Monoclinic TiAg2Cu3Al4 from first principles

The starting structure is that of AlCu (C2/m), with 2/5 of the Cu replaced by Ag and 1/5 of the Al replaced by Ti in one ordered arrangement.

Structure relaxed by r2SCAN in our DFT code. Also run on that structure: the hybrid HSE06 (our DFT code). Relaxed separately: PBEsol (our DFT code).

Computing times, on virtual CPUs of a shared AMD EPYC server
Method | k-points | One run
r2SCAN (our DFT code) | 8×8×8 | 2 min on 2 CPUs
r2SCAN (VASP) | 8×8×8 | not given
PBEsol (our DFT code) | 8×8×8 | 1.8 min on 1 CPU
r2SCAN+D3(BJ)-ATM (our DFT code) | 8×8×8 | 2.6 min on 1 CPU
HSE06 (our DFT code) | 8×8×8 | 3 min on 12 CPUs
One run is the wall time to compute the 10-atom cell from scratch, at fixed geometry with those k-points, plus any analysis of its bands, orbitals and charges, which differs between methods.

HSE06 tends to make a metal's bands too wide and its moments too large, so a GGA is often nearer to measurement. The density of states is a broadened average over interpolated bands, and can be 20% or more from the value at the Fermi level itself.

data_TiAg2Cu3Al4
_symmetry_space_group_name_H-M 'Cm'
_symmetry_Int_Tables_number 8
_cell_length_a 12.896
_cell_length_b 4.183
_cell_length_c 6.468
_cell_angle_alpha 90
_cell_angle_beta 119.79
_cell_angle_gamma 90
loop_
_atom_site_label
_atom_site_fract_x
_atom_site_fract_y
_atom_site_fract_z
Al1 0.8188 0 0.1328
Al2 0.1651 0 0.8966
Al3 0.6263 0 0.1844
Al4 0.3859 0 0.8214
Ti1 0.4699 0 0.3345
Cu1 0.9931 0 0.0443
Cu2 0.2677 0 0.3482
Cu3 0.1059 0 0.4688
Ag1 0.734 0 0.673
Ag2 0.9333 0 0.5959

At 0 K, PBEsol finds no imaginary vibration at the zone centre, though the machine-learned potential PET-OMat-S finds a vibration that is very soft or unstable.

Property | Method and value
Formation energy (eV/atom) | r2SCAN gives −0.048, PBEsol gives −0.070
Volume per atom (Å³) | r2SCAN gives 15.14, PBEsol gives 15.00
Bulk modulus (GPa) | PBEsol gives 111
Density of states at E_F (states/eV per atom) | r2SCAN gives 0.49, HSE06 gives 0.37, PBEsol gives 0.53
Shear modulus (GPa) | PBEsol gives 29
Debye temperature from elasticity (K) | PBEsol gives 294

It has no band gap in r2SCAN. It has none in HSE06 either. The force field EAM has no result, as it relaxes the parent to another structure.